Relaxed structures: HfZrSSe3

Sheets with different numbers of (100) layers were taken from layered HfZrSSe3, stacked as in the bulk. Indices refer to the conventional cell of the ordered crystal (Cm). Each sheet stands free in vacuum, and its atoms and in-plane lattice relaxed.

HfZrSSe3 (Cm), relaxed in rev-vdW-DF2 (Quantum ESPRESSO):
{"group": "Cm", "cell": {"a": 13.845, "b": 3.729, "c": 6.452, "beta": 117.77}, "sites": [["Hf", "2a", 0.4968, 0.5, 0.994], ["S", "2a", 0.383, 0, 0.7199], ["Se", "2a", 0.128, 0.5, 0.2948], ["Se", "2a", 0.1288, 0, 0.7953], ["Se", "2a", 0.3667, 0.5, 0.1971], ["Zr", "2a", 0.4967, 0, 0.4989]]}

A sheet of HfZrSSe3 (Cm), 1 layer, relaxed in r2SCAN+D3(BJ) (VASP):
6
Lattice="6.4771 0 0 0 3.7418 0 0 0 16.2167" pbc="T T F"
Se 2.133 0 6.521
S 5.426 1.871 6.73
Hf 6.46 0 8.097
Zr 3.25 1.871 8.098
Se 4.327 0 9.692
Se 1.073 1.871 9.676

A sheet of HfZrSSe3 (Cm), 1 layer, relaxed in rev-vdW-DF2 (Quantum ESPRESSO):
6
Lattice="6.4616 0 0 0 3.7368 0 0 0 16.2167" pbc="T T F"
Se 2.135 0 6.503
S 5.408 1.868 6.714
Hf 6.446 0 8.094
Zr 3.243 1.868 8.097
Se 4.309 0 9.709
Se 1.075 1.868 9.698

A sheet of HfZrSSe3 (Cm), 2 layers, relaxed in r2SCAN+D3(BJ) (VASP):
12
Lattice="6.4705 0 0 0 3.7376 0 0 0 22.3108" pbc="T T F"
Se 2.132 0 6.488
S 5.428 1.869 6.702
Hf 6.458 0 8.072
Zr 3.251 1.869 8.064
Se 4.322 0 9.659
Se 1.081 1.869 9.65
Se 5.368 1.869 12.653
S 2.181 0 12.845
Zr 0.011 0 14.224
Hf 3.214 1.869 14.218
Se 4.302 0 15.798
Se 1.088 1.869 15.819

A sheet of HfZrSSe3 (Cm), 2 layers, relaxed in rev-vdW-DF2 (Quantum ESPRESSO):
12
Lattice="6.4562 0 0 0 3.7329 0 0 0 22.3108" pbc="T T F"
Se 2.139 0 6.474
S 5.415 1.866 6.691
Hf 6.451 0 8.074
Zr 3.249 1.866 8.07
Se 4.31 0 9.685
Se 1.089 1.866 9.681
Se 5.357 1.866 12.625
S 2.166 0 12.819
Zr 0.006 0 14.216
Hf 3.201 1.866 14.212
Se 4.293 0 15.815
Se 1.073 1.866 15.832

A sheet of HfZrSSe3 (Cm), 3 layers, relaxed in r2SCAN+D3(BJ) (VASP):
18
Lattice="6.4687 0 0 0 3.7363 0 0 0 28.4049" pbc="T T F"
Se 2.133 0 6.463
S 5.429 1.868 6.678
Hf 6.459 0 8.047
Zr 3.252 1.868 8.041
Se 4.323 0 9.635
Se 1.082 1.868 9.627
Se 5.36 1.868 12.622
S 2.181 0 12.82
Zr 0.009 0 14.191
Hf 3.211 1.868 14.195
Se 4.304 0 15.772
Se 1.08 1.868 15.786
Se 2.138 0 18.769
S 5.421 1.868 18.962
Hf 6.454 0 20.335
Zr 3.252 1.868 20.341
Se 4.329 0 21.937
Se 1.073 1.868 21.915

A sheet of HfZrSSe3 (Cm), 3 layers, relaxed in rev-vdW-DF2 (Quantum ESPRESSO):
18
Lattice="6.4544 0 0 0 3.7314 0 0 0 28.4049" pbc="T T F"
Se 2.138 0 6.453
S 5.414 1.866 6.67
Zr 3.249 1.866 8.049
Hf 6.45 0 8.054
Se 4.309 0 9.665
Se 1.089 1.866 9.662
Se 5.349 1.866 12.597
S 2.164 0 12.796
Zr 0.003 0 14.189
Hf 3.198 1.866 14.189
Se 4.293 0 15.795
Se 1.064 1.866 15.806
Se 2.143 0 18.74
S 5.406 1.866 18.934
Hf 6.443 0 20.326
Zr 3.248 1.866 20.333
Se 4.315 0 21.948
Se 1.078 1.866 21.931
